Relaxed structures: MgO

Biaxial strain was applied to MgO in the (110) plane. Positive strain is tensile. The atoms and the rest of the lattice relaxed, so that the only stress is the imposed one.

MgO (Fm-3m), relaxed in vdW-DF-cx (SIESTA):
{"group": "Fm-3m", "cell": {"a": 4.26}, "sites": [["Mg", "4a", 0, 0, 0], ["O", "4b", 0, 0, 0.5]]}

MgO (Fm-3m), +1.2% biaxial strain in the (110) plane, relaxed in r2SCAN (VASP):
{"group": "Immm", "cell": {"a": 2.953, "b": 3.002, "c": 4.245}, "sites": [["Mg", "2a", 0, 0, 0], ["O", "2c", 0, 0, 0.5]]}

MgO (Fm-3m), +1.2% biaxial strain in the (110) plane, relaxed in PBEsol (Quantum ESPRESSO):
{"group": "Immm", "cell": {"a": 2.964, "b": 3.013, "c": 4.261}, "sites": [["Mg", "2a", 0, 0, 0], ["O", "2c", 0, 0, 0.5]]}

MgO (Fm-3m), +1.2% biaxial strain in the (110) plane, relaxed in LDA (VASP):
{"group": "Immm", "cell": {"a": 2.928, "b": 2.978, "c": 4.211}, "sites": [["Mg", "2a", 0, 0, 0], ["O", "2c", 0, 0, 0.5]]}

MgO (Fm-3m), +1.2% biaxial strain in the (110) plane, relaxed in BEEF-vdW (VASP):
{"group": "Immm", "cell": {"a": 3.001, "b": 3.05, "c": 4.313}, "sites": [["Mg", "2a", 0, 0, 0], ["O", "2c", 0, 0, 0.5]]}

MgO (Fm-3m), +1.2% biaxial strain in the (110) plane, relaxed in vdW-DF-cx (SIESTA):
{"group": "Immm", "cell": {"a": 3.0, "b": 3.049, "c": 4.311}, "sites": [["Mg", "2a", 0, 0, 0], ["O", "2c", 0, 0, 0.5]]}

MgO (Fm-3m), +2.4% biaxial strain in the (110) plane, relaxed in r2SCAN (VASP):
{"group": "Immm", "cell": {"a": 2.942, "b": 3.037, "c": 4.296}, "sites": [["Mg", "2a", 0, 0, 0], ["O", "2c", 0, 0, 0.5]]}

MgO (Fm-3m), +2.4% biaxial strain in the (110) plane, relaxed in PBEsol (Quantum ESPRESSO):
{"group": "Immm", "cell": {"a": 2.951, "b": 3.049, "c": 4.312}, "sites": [["Mg", "2a", 0, 0, 0], ["O", "2c", 0, 0, 0.5]]}

MgO (Fm-3m), +2.4% biaxial strain in the (110) plane, relaxed in LDA (VASP):
{"group": "Immm", "cell": {"a": 2.915, "b": 3.013, "c": 4.261}, "sites": [["Mg", "2a", 0, 0, 0], ["O", "2c", 0, 0, 0.5]]}

MgO (Fm-3m), +2.4% biaxial strain in the (110) plane, relaxed in BEEF-vdW (VASP):
{"group": "Immm", "cell": {"a": 2.989, "b": 3.086, "c": 4.365}, "sites": [["Mg", "2a", 0, 0, 0], ["O", "2c", 0, 0, 0.5]]}

MgO (Fm-3m), +2.4% biaxial strain in the (110) plane, relaxed in vdW-DF-cx (SIESTA):
{"group": "Immm", "cell": {"a": 2.989, "b": 3.085, "c": 4.363}, "sites": [["Mg", "2a", 0, 0, 0], ["O", "2c", 0, 0, 0.5]]}

MgO (Fm-3m), +3.6% biaxial strain in the (110) plane, relaxed in r2SCAN (VASP):
{"group": "Immm", "cell": {"a": 2.931, "b": 3.073, "c": 4.346}, "sites": [["Mg", "2a", 0, 0, 0], ["O", "2c", 0, 0, 0.5]]}

MgO (Fm-3m), +3.6% biaxial strain in the (110) plane, relaxed in PBEsol (Quantum ESPRESSO):
{"group": "Immm", "cell": {"a": 2.94, "b": 3.085, "c": 4.363}, "sites": [["Mg", "2a", 0, 0, 0], ["O", "2c", 0, 0, 0.5]]}

MgO (Fm-3m), +3.6% biaxial strain in the (110) plane, relaxed in LDA (VASP):
{"group": "Immm", "cell": {"a": 2.903, "b": 3.048, "c": 4.311}, "sites": [["Mg", "2a", 0, 0, 0], ["O", "2c", 0, 0, 0.5]]}

MgO (Fm-3m), +3.6% biaxial strain in the (110) plane, relaxed in BEEF-vdW (VASP):
{"group": "Immm", "cell": {"a": 2.979, "b": 3.122, "c": 4.416}, "sites": [["Mg", "2a", 0, 0, 0], ["O", "2c", 0, 0, 0.5]]}

MgO (Fm-3m), +3.6% biaxial strain in the (110) plane, relaxed in vdW-DF-cx (SIESTA):
{"group": "Immm", "cell": {"a": 2.979, "b": 3.121, "c": 4.414}, "sites": [["Mg", "2a", 0, 0, 0], ["O", "2c", 0, 0, 0.5]]}

MgO (Fm-3m), +3.6% biaxial strain in the (110) plane, other dimensions held, relaxed in r2SCAN (VASP):
{"group": "Immm", "cell": {"a": 2.966, "b": 3.073, "c": 4.346}, "sites": [["Mg", "2a", 0, 0, 0], ["O", "2c", 0, 0, 0.5]]}

MgO (Fm-3m), +3.6% biaxial strain in the (110) plane, other dimensions held, relaxed in PBEsol (Quantum ESPRESSO):
{"group": "Immm", "cell": {"a": 2.978, "b": 3.085, "c": 4.363}, "sites": [["Mg", "2a", 0, 0, 0], ["O", "2c", 0, 0, 0.5]]}

MgO (Fm-3m), +3.6% biaxial strain in the (110) plane, other dimensions held, relaxed in LDA (VASP):
{"group": "Immm", "cell": {"a": 2.942, "b": 3.048, "c": 4.311}, "sites": [["Mg", "2a", 0, 0, 0], ["O", "2c", 0, 0, 0.5]]}

MgO (Fm-3m), +3.6% biaxial strain in the (110) plane, other dimensions held, relaxed in BEEF-vdW (VASP):
{"group": "Immm", "cell": {"a": 3.014, "b": 3.122, "c": 4.416}, "sites": [["Mg", "2a", 0, 0, 0], ["O", "2c", 0, 0, 0.5]]}

MgO (Fm-3m), +3.6% biaxial strain in the (110) plane, other dimensions held, relaxed in vdW-DF-cx (SIESTA):
{"group": "Immm", "cell": {"a": 3.013, "b": 3.121, "c": 4.414}, "sites": [["Mg", "2a", 0, 0, 0], ["O", "2c", 0, 0, 0.5]]}
